Ta4CO3 (Pm-3m)

Ta4CO3 was built from TaC (Fm-3m) by replacing 75% of the C by O in an ordered pattern.

How was it computed?
The geometry is from r2SCAN (VASP, 520 eV cutoff) under symmetry constraints. Single-point runs followed with the hybrid HSE06 (VASP). Values from the machine-learned potential SevenNet-0 follow a separate relaxation.

Computing times, on virtual CPUs of a shared Intel Xeon server
Method | k-points | One run
r2SCAN (VASP) | 9×9×9 | not given
r2SCAN (GPAW) | 9×9×9 | 7.4 min on 8 CPUs
TPSS (VASP) | 9×9×9 | not given
TM (VASP) | 9×9×9 | not given
HSE06 (VASP) | 8×8×8 | not given
SevenNet-0 | n/a | under 1 s on 1 CPU
One run is the wall time to compute the 8-atom cell from scratch, at fixed geometry with those k-points, plus any analysis of its bands, orbitals and charges, which differs between methods. HSE06 (VASP) takes its exact exchange from every second k-point along each axis.

A machine-learned potential finds that this structure, once disturbed, distorts and gains at least 479 meV per atom. The formation energy's elemental references include diamond-cubic C. HSE06 tends to make a metal's bands too wide and its moments too large, so a GGA is often nearer to measurement. The density of states is a broadened average over interpolated bands, and can be 20% or more from the value at the Fermi level itself.

Where are the atoms?
The crystal is cubic (Pm-3m). Its primitive cell in extended XYZ format, in Å:
8
Lattice="0 0 4.4631 4.4631 0 0 0 4.4631 0" pbc="T T T"
O 2.232 2.232 2.232
O 0 0 2.232
O 2.232 0 0
C 0 2.232 0
Ta 0 0 0
Ta 2.232 2.232 0
Ta 0 2.232 2.232
Ta 2.232 0 2.232

What does the calculation predict?
Method | Formation energy (eV/atom) | Volume per atom (Å³) | Density of states within 0.4 eV of E_F (states/eV per atom)
r2SCAN | −0.950 | 11.11 | 0.54
HSE06 | n/a | n/a | 0.43
SevenNet-0 | −0.905 | 11.57 | n/a

It has no band gap in r2SCAN, and the states at the Fermi level are mainly Ta d. It has none in HSE06 either.

What is known of its stability?
At 0 K, PBEsol in the program VASP finds it unstable against strain.